Crystal record: TiHfTaSe6 (P3m1)

The starting structure is that of HfSe2 (P-3m1), with 1/3 of the Hf replaced by Ti and 1/3 of the Hf replaced by Ta in one ordered arrangement.

How was it computed?
Structure relaxed by r2SCAN+rVV10 in our DFT code. Also run on that structure: the hybrid HSE06 (our DFT code). Relaxed separately: rVV10 (our DFT code).

Computing times, on virtual CPUs of a shared AMD EPYC server
Method | k-points | One run
r2SCAN+rVV10 (our DFT code) | 10×10×2 | 92 s on 1 CPU
r2SCAN+rVV10 (VASP) | 10×10×2 | not given
rVV10 (our DFT code) | 10×10×2 | 56 s on 1 CPU
r2SCAN (our DFT code) | 10×10×2 | 52 s on 1 CPU
HSE06 (our DFT code) | 10×10×2 | 1.8 min on 8 CPUs
HISS (our DFT code) | 10×10×2 | 92 s on 8 CPUs
One run is the wall time to compute the 9-atom cell from scratch, at fixed geometry with those k-points, plus any analysis of its bands, orbitals and charges, which differs between methods.

HSE06 tends to make a metal's bands too wide and its moments too large, so a GGA is often nearer to measurement. The density of states is a broadened average over interpolated bands, and can be 20% or more from the value at the Fermi level itself.

Where are the atoms?
data_TiHfTaSe6
_symmetry_space_group_name_H-M 'P3m1'
_symmetry_Int_Tables_number 156
_cell_length_a 3.599
_cell_length_b 3.599
_cell_length_c 18.528
_cell_angle_alpha 90
_cell_angle_beta 90
_cell_angle_gamma 120
loop_
_atom_site_label
_atom_site_fract_x
_atom_site_fract_y
_atom_site_fract_z
Ti1 0 0 0.6655
Se1 0.6667 0.3333 0.2504
Se2 0.3333 0.6667 0.0863
Se3 0.6667 0.3333 0.5843
Se4 0.3333 0.6667 0.4216
Se5 0.6667 0.3333 0.911
Se6 0.3333 0.6667 0.7463
Hf1 0 0 0.9984
Ta1 0 0 0.3361

What is known of its stability?
At 0 K, rVV10 finds no imaginary vibration at the zone centre.

What does the calculation predict?
Property | r2SCAN+rVV10 | HSE06 | rVV10
Formation energy (eV/atom) | −1.233 | n/a | −1.007
Volume per atom (Å³) | 23.09 | n/a | 23.65
Bulk modulus (GPa) | 38 | n/a | 39
Density of states at E_F (states/eV per atom) | 0.35 | 0.28 | 0.40

It has no band gap in r2SCAN+rVV10, and the states at the Fermi level are mainly Ta d and Ti d. It has none in HSE06 or HISS either. LDA in the program GPAW disagrees on the volume per atom, giving 20.99 Å³.